Co4InPb4 (Fmmm)

The starting structure is that of Rh4Pb5 (Fmmm), with Rh replaced by Co, and the Pb on one of its sites replaced by In.

Method
VASP relaxed the atoms and the lattice in PBE, with PBE PAW potentials (Co, In_d, Pb_d), a 520 eV cutoff, Gaussian smearing of 0.1 eV and 6×6×6 k-points along the computed cell's own vectors. The spins are collinear and spin–orbit coupling is left out, so no moment has an orbital part. An atom's moment is the part within a sphere round it, so the atoms' moments needn't add up to the cell's. In a test, such moments on V to Ni lay typically 0.2 to 0.4 μB from measured ordered moments. In a test, a search of spin orders like the one below ended with antiparallel spins for three in four known antiferromagnets, and with parallel ones for seven in eight ferromagnets.

Computing times, on virtual CPUs of a shared Intel Xeon server
Method | k-points | Work | Runs | Total CPU time
PBE (VASP) | 6×6×6 | 1 cell of 18 atoms, relaxed | 6 | 24 h
A total includes any relaxation, mostly from another method's geometry, and further runs for band edges, spin states, other properties or references, whose cells and meshes can differ.

The PBE formation energy is against the pure elements, each relaxed by the same method, and has no fitted corrections. In a test on known compounds, such values lay typically 0.05 eV per atom from measured enthalpies, and over 0.18 in one case of ten.

Structure
The crystal is orthorhombic, Fmmm (No. 69), with a = 5.458 Å, b = 9.527 Å, c = 26.549 Å. These and the sites are of the conventional cell, and the computed one has 18 atoms.

Element | Site | Position | Spin moment in PBE (μB)
Co | 8i | 0, 0, 0.0819 | −0.26
Co | 8f | 1/4, 1/4, 1/4 | −0.03
Co | 16j | 1/4, 1/4, 0.0802 | 0.55
In | 8h | 0, 0.1633, 0 | −0.01
Pb | 16m | 0, 0.1671, 0.1640 | 0.00
Pb | 8i | 0, 0, 0.4189 | −0.01
Pb | 8i | 0, 0, 0.2844 | 0.01

Results
Net spin moment of the 18-atom cell: PBE gives 1.52 μB
Formation energy: PBE gives 0.278 eV/atom
Volume: PBE gives 19.17 Å³ per atom

In PBE the state given has antiparallel spins that don't cancel, and no gap or one of under 0.1 eV. Its spins started with sizes of 2.5 μB on Co. The crystal was first relaxed from a start with parallel spins, and two other patterns of signs were then tried at that geometry. The first state is the one given. The nearest other had antiparallel spins that cancel, and lay within 1 meV per atom of Co of it, above or below. So small a difference leaves the true order open. The relaxation kept the symmetry of the atoms and their starting spins. Any distortions of under 0.02 Å were then averaged out.

As the formation energy is positive, the crystal is unstable against its elements in this method.